Crystal record: Nb4CrFeB4 (P4/m)

This crystal was derived from Nb2FeB2 (P4/mbm) by replacing 50% of the Fe by Cr in an ordered pattern.

The geometry is from PBEsol (VASP, 520 eV cutoff) under symmetry constraints. Single-point runs followed with the hybrid HSE06 (our DFT code).

Computing times, on virtual CPUs of a shared AMD EPYC server
Method | k-points | One run
PBEsol (VASP) | 5×5×9 | not given
OFR2 (VASP) | 5×5×9 | not given
r2SCAN (our DFT code) | 5×5×9 | 41 s on 1 CPU
HSE06 (our DFT code) | 5×5×9 | 90 s on 6 CPUs
PBEsol+DMFT (w2dynamics) | 10×6×6 | not given
One run is the wall time to compute the 10-atom cell from scratch, at fixed geometry with those k-points, plus any analysis of its bands, orbitals and charges, which differs between methods. DMFT's k-points and times are for primitive cells, which can have fewer atoms, and one run covers its bands and all the iterations of its loop.

The anisotropy is the energy with the spins across an axis, as a mean over such directions, less that with them along it. Here that axis is the crystal's main axis of symmetry. It is the spin-orbit part alone, with no dipolar or shape energy, for a perfectly ordered crystal at 0 K, from the magnetic force theorem on a finer k-mesh than the one listed (in the first method, 11×11×20). In tests on 17 metals, PBEsol gave the measured sign for 16, but came within a factor of two for only 10. HSE06 tends to make a metal's bands too wide and its moments too large, so a GGA is often nearer to measurement. Bulk Nb4CrFeB4 was computed with parallel spins. At its relaxed geometry under PBEsol, one antiparallel start ends about 80 meV per magnetic atom higher, and no other order was tried.

The crystal is tetragonal (P4/m). Its primitive cell in POSCAR format:
Nb4CrFeB4
1.0
5.8649 0 0
0 5.8649 0
0 0 3.239
B Cr Fe Nb
4 1 1 4
Direct
0.388 0.8918 0.5
0.612 0.1082 0.5
0.1082 0.388 0.5
0.8918 0.612 0.5
0 0 0.5
0.5 0.5 0.5
0.1815 0.6803 0
0.8185 0.3197 0
0.3197 0.1815 0
0.6803 0.8185 0

Formation energy (eV/atom): PBEsol gives −0.690
Spin moment per atom (μB): PBEsol gives 0.16, HSE06 gives 0.22
Volume per atom (Å³): PBEsol gives 11.14
Magnetocrystalline anisotropy (positive for an easy axis), in meV/atom: PBEsol gives 0.006

It has no band gap in PBEsol, and the states at the Fermi level are mainly Nb d and Fe d. It has none in HSE06 either. The hybrid HSE12s in our DFT code has no result, as its electronic state failed the program's own checks. Dynamical mean-field theory (PBEsol+DMFT in w2dynamics; U = 4.5 eV and J = 0.7 eV on Cr d; U = 6.6 eV and J = 0.82 eV on Fe d; U = 3 eV and J = 0.48 eV on Nb d) describes the paramagnet at 600 K. Such results depend on U and J. The paramagnet is a bad metal, in which d electrons of Fe scatter too strongly to form quasiparticles, so it has no mass enhancement. It has unscreened d moments of up to 1.5 μB.

At 0 K, PBEsol finds no imaginary vibration at the zone centre. Its PBEsol energy of mixing from Nb2FeB2 and Nb2CrB2 in the P4/mbm structure is −4 meV/atom.